Relaxed structures: GaBNSb

Films of GaBNSb with (11-20) faces were cut to different thicknesses. Each has the bulk's composition, and bare surfaces. Indices refer to the conventional cell of the ordered crystal (P3m1). The in-plane lattice was held at the bulk's, and all atoms relaxed.

The (11-20) surface of GaBNSb (P3m1), 8.6 Å film, relaxed in PBEsol (VASP):
20
Lattice="5.8334 0 0 0 5.9692 0 0 0 19.8927" pbc="T T F"
Sb 5.389 3.148 6.021
B 0.493 1.27 6.787
N 1.873 1.168 6.965
Ga 2.892 2.797 6.957
B 0.369 3.879 8.116
Sb 5.155 5.895 8.126
N 1.904 3.958 8.3
Ga 2.525 5.906 8.32
B 0.318 0.874 9.946
N 1.861 0.929 9.946
Ga 2.49 2.906 9.946
Sb 5.174 2.921 9.946
N 1.904 3.958 11.593
Ga 2.525 5.906 11.573
B 0.369 3.879 11.776
Sb 5.155 5.895 11.767
N 1.873 1.168 12.928
Ga 2.892 2.797 12.936
B 0.493 1.27 13.106
Sb 5.389 3.148 13.872
